Crystal record: Sr4PBr5 (C2/m)

This crystal was modelled from Sr4BiBr5 (C2/m) by replacing Bi by P.

Structure relaxed by r2SCAN in the program VASP. Also run on that structure: the hybrid HSE06 (VASP). Relaxed separately: PBEsol (VASP).

Computing times, on virtual CPUs of a shared Intel Xeon server
Method | k-points | One run
r2SCAN (VASP) | 6×3×6 | 5.8 min on 2 CPUs
PBEsol (VASP) | 6×3×6 | 6.2 min on 1 CPU
HSE06 (VASP) | 3×2×3 | 2.3 min on 16 CPUs
DD-r2SCANH (VASP) | 3×2×3 | 2.2 min on 16 CPUs
One run is the wall time to compute the 10-atom cell from scratch, at fixed geometry with those k-points, plus any analysis of its bands, orbitals and charges, which differs between methods. One run of DD-r2SCANH (VASP) leaves out the run for its permittivity.

The formation energy's elemental references include the Br2 molecule and orthorhombic P.

The crystal is monoclinic (C2/m). Its primitive cell in JSON:
{"lattice_angstrom": [[0.0, 4.4898, 0.0], [-2.588, 0.0, 8.288], [9.6405, -2.2449, 0.0418]], "species": ["Br", "Br", "Br", "Br", "Br", "Sr", "Sr", "Sr", "Sr", "P"], "fractional": [[0.0, 0.5, 0.0], [0.3309, 0.1347, 0.6618], [0.6691, 0.8653, 0.3382], [0.3313, 0.6471, 0.6625], [0.6687, 0.3529, 0.3375], [0.1636, 0.115, 0.3273], [0.8364, 0.885, 0.6727], [0.4986, 0.7626, 0.9971], [0.5014, 0.2374, 0.0029], [0.0, 0.0, 0.0]]}

Property | r2SCAN | HSE06 | PBEsol
Band gap (eV) | 2.38 | 2.86 | 1.92
Formation energy (eV/atom) | −2.275 | n/a | −2.026
Volume per atom (Å³) | 35.92 | n/a | 34.69
Bulk modulus (GPa) | 19 | n/a | 18
Harmonic-mean electron mass (m_e) | 0.527 | n/a | 0.503

In r2SCAN the gap is nearly direct; the valence edge is mainly P p; the conduction edge is mainly Sr d. Local-orbital BLYP in the program SIESTA disagrees on the volume per atom, giving 39.72 Å³. The hybrid DD-r2SCANH in the program VASP disagrees on the band gap, giving 3.86 eV.

At 0 K, PBEsol finds no imaginary vibration at the zone centre.